Relaxed structures: C6H4S4

Biaxial strain was applied to C6H4S4 in the (001) plane. Positive strain is tensile. The atoms and the rest of the lattice relaxed, so that the only stress is the imposed one.

C6H4S4 (P21/c), relaxed in r2SCAN+D4:
{"group": "P2_1/c", "cell": {"a": 7.272, "b": 3.915, "c": 13.72, "beta": 100.65}, "sites": [["C", "4e", 0.0688, 0.5739, 0.5331], ["C", "4e", 0.2663, 0.6513, 0.1881], ["C", "4e", 0.3815, 0.6745, 0.1229], ["H", "4e", 0.3042, 0.5438, 0.2615], ["H", "4e", 0.4753, 0.0854, 0.3644], ["S", "4e", 0.0383, 0.7045, 0.6514], ["S", "4e", 0.2927, 0.6514, 0.5074]]}

C6H4S4 (P21/c), +0.5% biaxial strain in the (001) plane, relaxed in r2SCAN+D3(BJ):
{"group": "P2_1/c", "cell": {"a": 7.292, "b": 3.914, "c": 13.626, "beta": 100.86}, "sites": [["C", "4e", 0.0689, 0.5749, 0.5331], ["C", "4e", 0.2666, 0.6459, 0.1888], ["C", "4e", 0.3811, 0.6704, 0.1231], ["H", "4e", 0.3047, 0.5361, 0.2625], ["H", "4e", 0.4763, 0.0802, 0.3643], ["S", "4e", 0.0391, 0.7086, 0.6521], ["S", "4e", 0.2919, 0.6521, 0.507]]}

C6H4S4 (P21/c), +0.5% biaxial strain in the (001) plane, relaxed in rVV10:
{"group": "P2_1/c", "cell": {"a": 7.306, "b": 3.939, "c": 13.536, "beta": 101.26}, "sites": [["C", "4e", 0.0692, 0.5768, 0.5333], ["C", "4e", 0.2693, 0.6362, 0.1906], ["C", "4e", 0.3837, 0.6629, 0.1243], ["H", "4e", 0.3079, 0.5233, 0.265], ["H", "4e", 0.4731, 0.0714, 0.3632], ["S", "4e", 0.0395, 0.7169, 0.6537], ["S", "4e", 0.2937, 0.6539, 0.5066]]}

C6H4S4 (P21/c), +0.5% biaxial strain in the (001) plane, relaxed in r2SCAN+D4:
{"group": "P2_1/c", "cell": {"a": 7.31, "b": 3.934, "c": 13.667, "beta": 100.82}, "sites": [["C", "4e", 0.0687, 0.5742, 0.5331], ["C", "4e", 0.266, 0.6482, 0.1881], ["C", "4e", 0.3802, 0.6731, 0.1227], ["H", "4e", 0.3039, 0.5388, 0.2616], ["H", "4e", 0.4774, 0.0838, 0.3647], ["S", "4e", 0.039, 0.7074, 0.6516], ["S", "4e", 0.2914, 0.6502, 0.5071]]}

C6H4S4 (P21/c), +0.5% biaxial strain in the (001) plane, relaxed in HSE06+D3(BJ):
{"group": "P2_1/c", "cell": {"a": 7.26, "b": 3.918, "c": 13.55, "beta": 100.92}, "sites": [["C", "4e", 0.0687, 0.5756, 0.533], ["C", "4e", 0.2671, 0.6446, 0.1888], ["C", "4e", 0.3813, 0.6692, 0.123], ["H", "4e", 0.3056, 0.535, 0.2629], ["H", "4e", 0.4754, 0.0796, 0.3642], ["S", "4e", 0.0389, 0.7106, 0.652], ["S", "4e", 0.2916, 0.6535, 0.5067]]}

C6H4S4 (P21/c), +1% biaxial strain in the (001) plane, relaxed in r2SCAN+D3(BJ):
{"group": "P2_1/c", "cell": {"a": 7.329, "b": 3.933, "c": 13.582, "beta": 100.96}, "sites": [["C", "4e", 0.0688, 0.5749, 0.5331], ["C", "4e", 0.2662, 0.6446, 0.1888], ["C", "4e", 0.3798, 0.6704, 0.1229], ["H", "4e", 0.3043, 0.5338, 0.2626], ["H", "4e", 0.4783, 0.0804, 0.3646], ["S", "4e", 0.0397, 0.7103, 0.6523], ["S", "4e", 0.2907, 0.6507, 0.5068]]}

C6H4S4 (P21/c), +1% biaxial strain in the (001) plane, relaxed in rVV10:
{"group": "P2_1/c", "cell": {"a": 7.343, "b": 3.958, "c": 13.481, "beta": 101.37}, "sites": [["C", "4e", 0.0691, 0.5768, 0.5333], ["C", "4e", 0.2691, 0.6347, 0.1906], ["C", "4e", 0.3826, 0.663, 0.124], ["H", "4e", 0.3079, 0.5207, 0.2652], ["H", "4e", 0.4748, 0.0718, 0.3637], ["S", "4e", 0.0403, 0.7191, 0.6539], ["S", "4e", 0.2925, 0.6522, 0.5062]]}

C6H4S4 (P21/c), +1% biaxial strain in the (001) plane, relaxed in r2SCAN+D4:
{"group": "P2_1/c", "cell": {"a": 7.346, "b": 3.954, "c": 13.623, "beta": 100.93}, "sites": [["C", "4e", 0.0686, 0.5742, 0.533], ["C", "4e", 0.2656, 0.6469, 0.1882], ["C", "4e", 0.379, 0.6731, 0.1225], ["H", "4e", 0.3036, 0.5367, 0.2617], ["H", "4e", 0.4793, 0.0842, 0.365], ["S", "4e", 0.0397, 0.709, 0.6518], ["S", "4e", 0.2901, 0.6487, 0.5068]]}

C6H4S4 (P21/c), +1% biaxial strain in the (001) plane, relaxed in HSE06+D3(BJ):
{"group": "P2_1/c", "cell": {"a": 7.296, "b": 3.938, "c": 13.504, "beta": 101.03}, "sites": [["C", "4e", 0.0686, 0.5755, 0.533], ["C", "4e", 0.2667, 0.6432, 0.1888], ["C", "4e", 0.3801, 0.6691, 0.1228], ["H", "4e", 0.3054, 0.5327, 0.263], ["H", "4e", 0.4773, 0.0799, 0.3646], ["S", "4e", 0.0396, 0.7123, 0.6522], ["S", "4e", 0.2904, 0.652, 0.5063]]}

C6H4S4 (P21/c), +1.5% biaxial strain in the (001) plane, relaxed in r2SCAN+D3(BJ):
{"group": "P2_1/c", "cell": {"a": 7.366, "b": 3.953, "c": 13.536, "beta": 101.05}, "sites": [["C", "4e", 0.0687, 0.5749, 0.533], ["C", "4e", 0.2659, 0.6424, 0.1887], ["C", "4e", 0.3786, 0.67, 0.1225], ["H", "4e", 0.3041, 0.5304, 0.2625], ["H", "4e", 0.4802, 0.0802, 0.3652], ["S", "4e", 0.0404, 0.7126, 0.6524], ["S", "4e", 0.2894, 0.649, 0.5063]]}

C6H4S4 (P21/c), +1.5% biaxial strain in the (001) plane, relaxed in rVV10:
{"group": "P2_1/c", "cell": {"a": 7.38, "b": 3.978, "c": 13.429, "beta": 101.45}, "sites": [["C", "4e", 0.069, 0.5767, 0.5332], ["C", "4e", 0.2687, 0.6336, 0.1907], ["C", "4e", 0.3814, 0.6635, 0.1238], ["H", "4e", 0.3076, 0.5189, 0.2654], ["H", "4e", 0.4767, 0.073, 0.364], ["S", "4e", 0.0409, 0.7211, 0.6541], ["S", "4e", 0.2913, 0.6505, 0.5059]]}

C6H4S4 (P21/c), +1.5% biaxial strain in the (001) plane, relaxed in r2SCAN+D4:
{"group": "P2_1/c", "cell": {"a": 7.383, "b": 3.974, "c": 13.579, "beta": 101.03}, "sites": [["C", "4e", 0.0685, 0.5743, 0.533], ["C", "4e", 0.2652, 0.6447, 0.1881], ["C", "4e", 0.3777, 0.6723, 0.1221], ["H", "4e", 0.3033, 0.5332, 0.2617], ["H", "4e", 0.4814, 0.0832, 0.3656], ["S", "4e", 0.0404, 0.7109, 0.652], ["S", "4e", 0.2888, 0.6475, 0.5064]]}

C6H4S4 (P21/c), +1.5% biaxial strain in the (001) plane, relaxed in HSE06+D3(BJ):
{"group": "P2_1/c", "cell": {"a": 7.333, "b": 3.957, "c": 13.457, "beta": 101.15}, "sites": [["C", "4e", 0.0686, 0.5756, 0.533], ["C", "4e", 0.2665, 0.6417, 0.1889], ["C", "4e", 0.3789, 0.6691, 0.1226], ["H", "4e", 0.3052, 0.5301, 0.2631], ["H", "4e", 0.4791, 0.0802, 0.365], ["S", "4e", 0.0403, 0.7143, 0.6524], ["S", "4e", 0.2891, 0.6504, 0.506]]}

C6H4S4 (P21/c), +1.5% biaxial strain in the (001) plane, other dimensions held, relaxed in r2SCAN+D3(BJ):
{"group": "P2_1/c", "cell": {"a": 7.366, "b": 3.953, "c": 13.673, "beta": 100.99}, "sites": [["C", "4e", 0.0686, 0.574, 0.533], ["C", "4e", 0.2654, 0.6471, 0.1878], ["C", "4e", 0.3783, 0.6725, 0.1223], ["H", "4e", 0.3034, 0.5368, 0.2611], ["H", "4e", 0.4805, 0.0829, 0.3654], ["S", "4e", 0.0401, 0.7078, 0.6516], ["S", "4e", 0.2895, 0.6494, 0.5069]]}

C6H4S4 (P21/c), +1.5% biaxial strain in the (001) plane, other dimensions held, relaxed in rVV10:
{"group": "P2_1/c", "cell": {"a": 7.38, "b": 3.978, "c": 13.605, "beta": 101.2}, "sites": [["C", "4e", 0.0688, 0.5753, 0.5331], ["C", "4e", 0.2677, 0.6402, 0.1894], ["C", "4e", 0.3808, 0.6674, 0.1233], ["H", "4e", 0.3061, 0.5281, 0.2634], ["H", "4e", 0.4773, 0.0773, 0.3645], ["S", "4e", 0.0402, 0.7143, 0.6531], ["S", "4e", 0.2914, 0.6505, 0.5064]]}

C6H4S4 (P21/c), +1.5% biaxial strain in the (001) plane, other dimensions held, relaxed in r2SCAN+D4:
{"group": "P2_1/c", "cell": {"a": 7.383, "b": 3.974, "c": 13.717, "beta": 100.94}, "sites": [["C", "4e", 0.0684, 0.5734, 0.5329], ["C", "4e", 0.2647, 0.6496, 0.1871], ["C", "4e", 0.3773, 0.6749, 0.1218], ["H", "4e", 0.3025, 0.54, 0.2602], ["H", "4e", 0.4817, 0.0862, 0.3658], ["S", "4e", 0.04, 0.7061, 0.6511], ["S", "4e", 0.2889, 0.6479, 0.5069]]}

C6H4S4 (P21/c), +1.5% biaxial strain in the (001) plane, other dimensions held, relaxed in HSE06+D3(BJ):
{"group": "P2_1/c", "cell": {"a": 7.333, "b": 3.957, "c": 13.604, "beta": 100.96}, "sites": [["C", "4e", 0.0684, 0.5745, 0.5328], ["C", "4e", 0.2657, 0.6472, 0.1878], ["C", "4e", 0.3784, 0.6722, 0.1221], ["H", "4e", 0.304, 0.5378, 0.2615], ["H", "4e", 0.4796, 0.0836, 0.3654], ["S", "4e", 0.0398, 0.7087, 0.6515], ["S", "4e", 0.2892, 0.6506, 0.5064]]}
